Relaxed structures: Au2In6Sn

In Au2In6Sn, every Sn atom was replaced by Pb or Bi. Each began in the structure of Au2In6Sn, and the atoms and the lattice relaxed within its symmetry.

Au2In6Sn (P-3m1), relaxed in PBEsol (VASP):
{"group": "P-3m1", "cell": {"a": 4.668, "c": 24.142}, "sites": [["Au", "2c", 0, 0, 0.2671], ["Au", "2d", "1/3", "2/3", 0.5778], ["In", "2c", 0, 0, 0.1508], ["In", "2c", 0, 0, 0.3843], ["In", "2d", "1/3", "2/3", 0.2298], ["In", "2d", "1/3", "2/3", 0.4606], ["In", "2d", "1/3", "2/3", 0.6944], ["In", "2d", "1/3", "2/3", 0.9615], ["Sn", "2d", "1/3", "2/3", 0.0977]]}
